Relaxed structures: TaWMo2Se8

In TaWMo2Se8, one Se atom in 16 (next to 1 Mo and 2 W) was replaced by Sb or I. All runs used one cell of 24 atoms, in which the atoms and the lattice relaxed.

Sb substituting for Se (next to 1 Mo and 2 W) in TaWMo2Se8 (Pmm2), 1 in 16, relaxed in PBE+D3(BJ) (VASP):
24
Lattice="6.6572 0 0 -3.3286 -0.0003 -5.7742 0 12.5484 0.0007" pbc="T T T"
Ta -1.678 0 -4.797
Ta 1.678 0 -4.797
Se -1.671 4.584 -4.807
Se 1.671 4.584 -4.807
Se -1.663 7.912 -4.814
Se 1.663 7.912 -4.814
Mo 0 6.245 -3.871
Mo 3.329 6.255 -3.858
Se 0 1.693 -3.828
Se 3.329 1.704 -3.826
Se 3.329 10.838 -3.833
Se 0 10.865 -3.817
Mo 0 0.004 -1.923
Se 0 4.623 -1.93
Se 3.329 4.592 -1.934
Se 3.329 7.9 -1.919
Sb 0 8.196 -1.942
Mo 3.329 12.54 -1.94
Se 1.67 1.667 -0.982
Se 4.987 1.667 -0.982
Se 1.658 10.884 -0.984
Se 4.999 10.884 -0.984
W 1.668 6.24 -0.946
W 4.989 6.24 -0.946

I substituting for Se (next to 1 Mo and 2 W) in TaWMo2Se8 (Pmm2), 1 in 16, relaxed in PBE+D3(BJ) (VASP):
24
Lattice="6.6595 0 0 -3.3297 0.0001 -5.7689 0 12.6163 -0.0002" pbc="T T T"
Ta -1.675 0.016 -4.798
Ta 1.675 0.016 -4.798
Se -1.66 4.594 -4.809
Se 1.66 4.594 -4.809
Se -1.671 7.949 -4.81
Se 1.671 7.949 -4.81
Mo 0 6.282 -3.882
Mo 3.33 6.27 -3.854
Se 0 1.698 -3.82
Se 3.33 1.712 -3.821
Se 0 10.946 -3.834
Se 3.33 10.927 -3.824
Mo 0 0.007 -1.92
Mo 3.33 0.013 -1.932
Se 0 4.641 -1.928
Se 3.33 4.592 -1.922
Se 3.33 7.945 -1.931
I 0 8.186 -1.933
Se 1.664 1.678 -0.98
Se 4.996 1.678 -0.98
Se 1.676 10.965 -0.974
Se 4.984 10.965 -0.974
W 1.691 6.271 -0.943
W 4.969 6.271 -0.943
